Relaxed structures: Ti3NiS6

In Ti3NiS6, one Ti atom in 12 (site 2 of 2) was replaced by Zr or Hf. All runs used one cell of 40 atoms, in which the atoms and the lattice relaxed.

Ti3NiS6 (P-31c), relaxed in OFR2 (VASP):
{"group": "P-31c", "cell": {"a": 5.824, "c": 11.203}, "sites": [["Ni", "2d", "1/3", "2/3", 0.75], ["S", "12i", 0.004, 0.3349, 0.629], ["Ti", "2b", 0, 0, 0], ["Ti", "4f", "1/3", "2/3", 0.0058]]}

Zr substituting for Ti (site 2 of 2) in Ti3NiS6 (P-31c), 1 in 12, relaxed in r2SCAN (our DFT code):
40
Lattice="5.915 0 0 -2.9575 5.1225 0 0 0 22.6303" pbc="T T T"
Ti 2.957 1.708 0.063
S -0.953 1.731 1.404
S 1.934 3.432 1.404
S -0.982 5.082 1.404
Ni 0 3.415 2.786
S 3.97 0.016 4.159
S 0.986 1.677 4.159
S 3.917 3.43 4.159
Ti 2.957 1.708 5.548
Ti 0 0 5.642
Zr 0 3.415 5.744
S 1.934 0.109 7.126
S 4.853 1.62 7.126
S 2.085 3.393 7.126
Ni 2.957 1.708 8.56
S 3.937 0.037 9.918
S 1.021 1.694 9.918
S 3.914 3.391 9.918
Ti 0 0 11.345
Ti 0 3.415 11.263
Ti 2.957 1.708 11.437
S -0.954 1.728 12.778
S 1.939 3.432 12.778
S -0.984 5.085 12.778
Ni 0 3.415 14.159
S 0.954 1.73 15.546
S -1.936 3.432 15.546
S 0.983 5.084 15.546
Ti 2.957 1.708 16.888
Ti 0 0 16.976
Ti 0 3.415 17.063
S 1.975 0.039 18.405
S 4.894 1.691 18.405
S 2.004 3.393 18.405
Ni 2.957 1.708 19.794
S 3.94 0.039 21.176
S 1.021 1.691 21.176
S 3.911 3.393 21.176
Ti 0 3.415 22.516
Ti 0 0 22.605

Zr substituting for Ti (site 2 of 2) in Ti3NiS6 (P-31c), 1 in 12, relaxed in PBEsol (our DFT code):
40
Lattice="5.794 0 0 -2.897 5.0177 0 0 0 22.3015" pbc="T T T"
Ti 2.897 1.673 0.034
S -0.951 1.677 1.427
S 1.921 3.356 1.427
S -0.969 5.003 1.427
Ni 0 3.345 2.746
S 3.897 0.041 4.052
S 0.984 1.622 4.052
S 3.81 3.355 4.052
Ti 2.897 1.673 5.498
Ti 0 0 5.556
Zr 0 3.345 5.626
S 1.887 0.082 7.065
S 4.78 1.594 7.065
S 2.024 3.342 7.065
Ni 2.897 1.673 8.422
S 3.865 0.013 9.733
S 0.976 1.664 9.733
S 3.85 3.341 9.733
Ti 0 3.345 11.127
Ti 0 0 11.181
Ti 2.897 1.673 11.24
S -0.951 1.675 12.631
S 1.922 3.356 12.631
S -0.971 5.004 12.631
Ni 0 3.345 13.956
S 0.952 1.675 15.282
S -1.922 3.356 15.282
S 0.97 5.004 15.282
Ti 0 0 16.73
Ti 2.897 1.673 16.675
Ti 0 3.345 16.787
S 1.927 0.013 18.18
S 4.819 1.662 18.18
S 1.945 3.342 18.18
Ni 2.897 1.673 19.505
S 3.867 0.014 20.83
S 0.975 1.662 20.83
S 3.849 3.342 20.83
Ti 0 3.345 22.221
Ti 0 0 22.28

Zr substituting for Ti (site 2 of 2) in Ti3NiS6 (P-31c), 1 in 12, relaxed in OFR2 (VASP):
40
Lattice="5.8573 0 0 -2.9286 5.0726 0 0 0 22.4461" pbc="T T T"
Ti 2.929 1.691 0.045
S -0.954 1.703 1.414
S 1.93 3.395 1.414
S -0.977 5.047 1.414
Ni 0 3.382 2.767
S 3.936 0.031 4.103
S 0.987 1.648 4.103
S 3.862 3.393 4.103
Ti 2.929 1.691 5.523
Ti 0 0 5.595
Zr 0 3.382 5.677
S 1.912 0.093 7.09
S 4.821 1.609 7.09
S 2.054 3.371 7.09
Ni 2.929 1.691 8.485
S 3.904 0.022 9.816
S 0.996 1.681 9.816
S 3.886 3.37 9.816
Ti 0 3.382 11.189
Ti 0 0 11.252
Ti 2.929 1.691 11.324
S -0.955 1.7 12.693
S 1.934 3.395 12.693
S -0.979 5.05 12.693
Ni 0 3.382 14.043
S 0.955 1.702 15.4
S -1.932 3.395 15.4
S 0.978 5.049 15.4
Ti 0 0 16.837
Ti 2.929 1.691 16.77
Ti 0 3.382 16.906
S 1.951 0.024 18.276
S 4.861 1.678 18.276
S 1.974 3.371 18.276
Ni 2.929 1.691 19.631
S 3.906 0.024 20.985
S 0.996 1.677 20.985
S 3.883 3.371 20.985
Ti 0 0 22.423
Ti 0 3.382 22.353

Zr substituting for Ti (site 2 of 2) in Ti3NiS6 (P-31c), 1 in 12, relaxed in HSE06 (our DFT code):
40
Lattice="5.8801 0 0 -2.9401 5.0923 0 0 0 22.6625" pbc="T T T"
Ti 2.94 1.697 0.05
S -0.952 1.716 1.399
S 1.93 3.41 1.399
S -0.978 5.059 1.399
Ni 0 3.395 2.791
S 3.95 0.024 4.168
S 0.986 1.659 4.168
S 3.884 3.409 4.168
Ti 0 0 5.644
Ti 2.94 1.697 5.562
Zr 0 3.395 5.737
S 1.92 0.11 7.122
S 4.825 1.608 7.122
S 2.075 3.375 7.122
Ni 2.94 1.697 8.567
S 3.916 0.032 9.941
S 1.01 1.685 9.941
S 3.895 3.375 9.941
Ti 0 3.395 11.295
Ti 0 0 11.361
Ti 2.94 1.697 11.438
S -0.952 1.714 12.786
S 1.931 3.411 12.786
S -0.979 5.059 12.786
Ni 0 3.395 14.184
S 0.952 1.715 15.58
S -1.931 3.41 15.58
S 0.978 5.059 15.58
Ti 2.94 1.697 16.93
Ti 0 0 17.002
Ti 0 3.395 17.074
S 1.962 0.033 18.424
S 4.871 1.682 18.424
S 1.988 3.377 18.424
Ni 2.94 1.697 19.82
S 3.918 0.033 21.218
S 1.01 1.682 21.218
S 3.892 3.377 21.218
Ti 0 0 22.641
Ti 0 3.395 22.57

Hf substituting for Ti (site 2 of 2) in Ti3NiS6 (P-31c), 1 in 12, relaxed in r2SCAN (our DFT code):
40
Lattice="5.9114 0 0 -2.9557 5.1195 0 0 0 22.6273" pbc="T T T"
Ti 2.956 1.706 0.064
S -0.953 1.729 1.407
S 1.935 3.429 1.407
S -0.982 5.08 1.407
Ni 0 3.413 2.78
S 3.961 0.005 4.17
S 0.979 1.687 4.17
S 3.927 3.428 4.17
Ti 0 0 5.647
Ti 2.956 1.706 5.553
Hf 0 3.413 5.734
S 1.943 0.091 7.118
S 4.862 1.637 7.118
S 2.063 3.392 7.118
Ni 2.956 1.706 8.557
S 3.936 0.037 9.912
S 1.019 1.692 9.912
S 3.912 3.39 9.912
Ti 0 0 11.34
Ti 0 3.413 11.257
Ti 2.956 1.706 11.431
S -0.954 1.727 12.773
S 1.937 3.43 12.773
S -0.983 5.082 12.773
Ni 0 3.413 14.158
S 0.954 1.728 15.544
S -1.936 3.429 15.544
S 0.982 5.081 15.544
Ti 2.956 1.706 16.887
Ti 0 0 16.973
Ti 0 3.413 17.06
S 1.973 0.038 18.404
S 4.892 1.69 18.404
S 2.002 3.391 18.404
Ni 2.956 1.706 19.789
S 3.938 0.038 21.175
S 1.02 1.69 21.175
S 3.909 3.391 21.175
Ti 0 3.413 22.516
Ti 0 0 22.604

Hf substituting for Ti (site 2 of 2) in Ti3NiS6 (P-31c), 1 in 12, relaxed in PBEsol (our DFT code):
40
Lattice="5.7899 0 0 -2.895 5.0142 0 0 0 22.3044" pbc="T T T"
Ti 2.895 1.671 0.032
S -0.95 1.676 1.426
S 1.919 3.353 1.426
S -0.968 4.999 1.426
Ni 0 3.343 2.745
S 3.889 0.031 4.068
S 0.978 1.631 4.068
S 3.818 3.352 4.068
Ti 2.895 1.671 5.508
Ti 0 0 5.566
Hf 0 3.343 5.626
S 1.894 0.066 7.063
S 4.785 1.607 7.063
S 2.006 3.341 7.063
Ni 2.895 1.671 8.427
S 3.863 0.012 9.731
S 0.974 1.663 9.731
S 3.848 3.339 9.731
Ti 0 3.343 11.126
Ti 0 0 11.18
Ti 2.895 1.671 11.239
S -0.951 1.674 12.631
S 1.921 3.354 12.631
S -0.97 5.001 12.631
Ni 0 3.343 13.957
S 0.951 1.674 15.281
S -1.921 3.353 15.281
S 0.969 5.001 15.281
Ti 0 0 16.731
Ti 2.895 1.671 16.675
Ti 0 3.343 16.787
S 1.925 0.013 18.181
S 4.816 1.661 18.181
S 1.944 3.34 18.181
Ni 2.895 1.671 19.506
S 3.865 0.013 20.83
S 0.974 1.661 20.83
S 3.846 3.34 20.83
Ti 0 3.343 22.222
Ti 0 0 22.281

Hf substituting for Ti (site 2 of 2) in Ti3NiS6 (P-31c), 1 in 12, relaxed in OFR2 (VASP):
40
Lattice="5.852 0 0 -2.926 5.068 0 0 0 22.4379" pbc="T T T"
Ti 2.926 1.689 0.048
S -0.954 1.7 1.421
S 1.931 3.392 1.421
S -0.977 5.045 1.421
Ni 0 3.379 2.766
S 3.926 0.02 4.115
S 0.98 1.657 4.115
S 3.871 3.39 4.115
Ti 2.926 1.689 5.529
Ti 0 0 5.601
Hf 0 3.379 5.667
S 1.92 0.073 7.081
S 4.829 1.626 7.081
S 2.029 3.368 7.081
Ni 2.926 1.689 8.48
S 3.902 0.021 9.804
S 0.993 1.679 9.804
S 3.883 3.369 9.804
Ti 0 0 11.243
Ti 0 3.379 11.179
Ti 2.926 1.689 11.313
S -0.954 1.699 12.684
S 1.932 3.392 12.684
S -0.977 5.045 12.684
Ni 0 3.379 14.042
S 0.955 1.699 15.39
S -1.932 3.392 15.39
S 0.977 5.046 15.39
Ti 0 0 16.83
Ti 2.926 1.689 16.763
Ti 0 3.379 16.897
S 1.949 0.023 18.269
S 4.858 1.676 18.269
S 1.971 3.369 18.269
Ni 2.926 1.689 19.621
S 3.903 0.024 20.98
S 0.995 1.676 20.98
S 3.88 3.368 20.98
Ti 0 0 22.419
Ti 0 3.379 22.35

Hf substituting for Ti (site 2 of 2) in Ti3NiS6 (P-31c), 1 in 12, relaxed in HSE06 (our DFT code):
40
Lattice="5.8773 0 0 -2.9387 5.0899 0 0 0 22.6692" pbc="T T T"
Ti 2.939 1.697 0.049
S -0.952 1.714 1.4
S 1.93 3.408 1.4
S -0.978 5.057 1.4
Ni 0 3.393 2.785
S 3.944 0.017 4.179
S 0.982 1.665 4.179
S 3.89 3.407 4.179
Ti 2.939 1.697 5.571
Ti 0 0 5.652
Hf 0 3.393 5.733
S 1.925 0.096 7.121
S 4.831 1.619 7.121
S 2.059 3.374 7.121
Ni 2.939 1.697 8.576
S 3.915 0.031 9.942
S 1.009 1.684 9.942
S 3.893 3.374 9.942
Ti 0 3.393 11.296
Ti 0 0 11.363
Ti 2.939 1.697 11.438
S -0.952 1.714 12.789
S 1.93 3.409 12.789
S -0.979 5.057 12.789
Ni 0 3.393 14.187
S 0.952 1.714 15.583
S -1.93 3.408 15.583
S 0.978 5.057 15.583
Ti 2.939 1.697 16.935
Ti 0 0 17.006
Ti 0 3.393 17.077
S 1.961 0.033 18.429
S 4.868 1.681 18.429
S 1.987 3.375 18.429
Ni 2.939 1.697 19.826
S 3.916 0.033 21.224
S 1.009 1.682 21.224
S 3.891 3.375 21.224
Ti 0 0 22.646
Ti 0 3.393 22.577
